Relaxed structures: MgCdZn2O4

Films of MgCdZn2O4 with (010) faces were cut to different thicknesses. Each has the bulk's composition, and bare surfaces. Indices refer to the conventional cell of the ordered crystal (Amm2). The in-plane lattice was held at the bulk's, and all atoms relaxed.

The (010) surface of MgCdZn2O4 (Amm2), 3.9 Å film, relaxed in r2SCAN (VASP):
8
Lattice="8.272 0 0 0 3.3222 0 0 0 15.9685" pbc="T T F"
Zn 0.119 0 6.641
O 3.947 1.661 6.579
O 1.505 0 7.984
O 7.022 0 7.984
Mg 2.646 1.661 7.984
Cd 5.51 1.661 7.984
Zn 0.119 0 9.328
O 3.947 1.661 9.39

The (010) surface of MgCdZn2O4 (Amm2), 3.9 Å film, relaxed in PBEsol (VASP):
8
Lattice="8.2654 0 0 0 3.319 0 0 0 15.9685" pbc="T T F"
Zn 0.109 0 6.644
O 3.959 1.659 6.573
O 1.502 0 7.984
O 7.002 0 7.984
Mg 2.65 1.659 7.984
Cd 5.507 1.659 7.984
Zn 0.109 0 9.325
O 3.959 1.659 9.395

The (010) surface of MgCdZn2O4 (Amm2), 7.9 Å film, relaxed in r2SCAN (VASP):
16
Lattice="8.272 0 0 0 3.3222 0 0 0 19.8951" pbc="T T F"
O 3.719 1.661 6.489
Zn 0.322 0 6.792
Cd 5.529 1.661 7.456
O 6.98 0 7.731
Mg 2.668 1.661 8.078
O 1.579 0 8.178
Zn 8.256 0 9.472
O 4.034 1.661 9.491
Zn 4.121 0 10.423
O 8.17 1.661 10.404
O 5.715 0 11.717
Mg 6.804 1.661 11.817
O 2.844 0 12.164
Cd 1.393 1.661 12.439
Zn 4.458 0 13.104
O 7.855 1.661 13.406

The (010) surface of MgCdZn2O4 (Amm2), 7.9 Å film, relaxed in PBEsol (VASP):
16
Lattice="8.2654 0 0 0 3.319 0 0 0 19.8951" pbc="T T F"
O 3.748 1.659 6.48
Zn 0.298 0 6.791
Cd 5.529 1.659 7.48
O 6.961 0 7.754
Mg 2.671 1.659 8.065
O 1.573 0 8.162
Zn 8.244 0 9.466
O 4.037 1.659 9.494
Zn 4.111 0 10.43
O 8.17 1.659 10.401
O 5.706 0 11.733
Mg 6.804 1.659 11.83
O 2.828 0 12.141
Cd 1.397 1.659 12.415
Zn 4.431 0 13.104
O 7.881 1.659 13.415

The (010) surface of MgCdZn2O4 (Amm2), 11.8 Å film, relaxed in r2SCAN (VASP):
24
Lattice="8.272 0 0 0 3.3222 0 0 0 23.8218" pbc="T T F"
O 3.586 1.661 6.58
Zn 0.512 0 6.862
Cd 5.502 1.661 7.41
O 7.04 0 7.6
Mg 2.703 1.661 8.277
O 1.581 0 8.416
Zn 8.054 0 9.434
O 4.25 1.661 9.483
O 7.978 1.661 10.426
Zn 4.265 0 10.495
O 2.81 0 11.911
O 5.679 0 11.911
Cd 1.451 1.661 11.911
Mg 6.652 1.661 11.911
Zn 4.265 0 13.327
O 7.978 1.661 13.395
O 4.25 1.661 14.339
Zn 8.054 0 14.387
O 1.581 0 15.406
Mg 2.703 1.661 15.545
O 7.04 0 16.222
Cd 5.502 1.661 16.411
Zn 0.512 0 16.96
O 3.586 1.661 17.242
